Relaxed structures: InTe

The crystal structure of InTe at 1.5 GPa was changed from R3m to P63/mmc, P-6m2 or C2/m. The composition was held, and the atoms and the lattice relaxed at 1.5 GPa within each structure's symmetry.

InTe (R3m), at 1.5 GPa, relaxed in PBE+D3(BJ) (VASP):
{"group": "R3m", "cell": {"a": 4.261, "c": 25.459}, "sites": [["In", "3a", 0, 0, 0.8896], ["In", "3a", 0, 0, 0.998], ["Te", "3a", 0, 0, 0.1676], ["Te", "3a", 0, 0, 0.3871]]}

InTe (P63/mmc), at 1.5 GPa, relaxed in PBE+D3(BJ) (VASP):
{"group": "P6_3/mmc", "cell": {"a": 4.245, "c": 17.204}, "sites": [["In", "4f", "1/3", "2/3", 0.1698], ["Te", "4f", "1/3", "2/3", 0.5869]]}

InTe (P-6m2), at 1.5 GPa, relaxed in PBE+D3(BJ) (VASP):
{"group": "P-6m2", "cell": {"a": 4.261, "c": 16.972}, "sites": [["In", "2g", 0, 0, 0.4187], ["In", "2h", "1/3", "2/3", 0.0813], ["Te", "2h", "1/3", "2/3", 0.3357], ["Te", "2i", "2/3", "1/3", 0.1649]]}
